Orthorhombic Sb2Te3 from first principles

Sb2Te3 was built from Sb2Se3 (Pnma) by replacing Se by Te.

VASP relaxed the cell in PBE+D3(BJ), with PBE PAW potentials (Sb, Te), a 370 eV cutoff, Gaussian smearing of 0.02 eV. That geometry also served for the hybrid HSE06@PBE (GPAW).

Computing times, on virtual CPUs of a shared server
Method | k-points | One run
PBE+D3(BJ) (VASP) | 2×5×2 | not given
r2SCAN+D3(BJ) (VASP) | 2×5×2 | not given
HSE06@PBE (GPAW) | 1×3×1 | 1.8 min on 6 CPUs
One run is the wall time to compute the 20-atom cell from scratch, at fixed geometry with those k-points, plus any analysis of its bands, orbitals and charges, which differs between methods.

The HSE06@PBE k-mesh misses a band edge, which was reached by a step of 0.40 eV along the PBE+D3(BJ) bands. Spin-orbit coupling is left out of the properties listed below, though the crystal holds Te.

The crystal is orthorhombic (Pnma). Its primitive cell in extended XYZ format, in Å:
20
Lattice="12.4883 0 0 0 4.2176 0 0 0 12.0177" pbc="T T T"
Te 11.719 3.163 1.666
Te 0.769 1.054 10.352
Te 7.013 1.054 7.675
Te 5.475 3.163 4.343
Te 2.734 1.054 2.436
Te 9.754 3.163 9.582
Te 3.51 3.163 8.444
Te 8.979 1.054 3.573
Te 7.894 3.163 0.596
Te 4.594 1.054 11.421
Te 10.838 1.054 6.605
Te 1.65 3.163 5.413
Sb 1.847 3.163 0.523
Sb 10.641 1.054 11.495
Sb 4.397 1.054 6.532
Sb 8.091 3.163 5.486
Sb 0.193 1.054 3.98
Sb 12.295 3.163 8.038
Sb 6.051 3.163 9.989
Sb 6.437 1.054 2.029

Method | Band gap (eV) | Formation energy (eV/atom) | Volume per atom (Å³)
PBE+D3(BJ) | 0.34 | −0.079 | 31.65
HSE06@PBE | 0.66 | n/a | n/a

In PBE+D3(BJ) the gap is indirect; the valence edge is mainly Te p; the conduction edge is mainly Sb p and Te p. With 3×7×3 k-points in place of 2×5×2, PBE+D3(BJ) gives a band gap of 0.30 eV.

A sample of this composition has been made, with a cell that fits R-3m (Das et al., 2016).

At 0 K, PBE+D3(BJ) finds no imaginary vibration at the zone centre.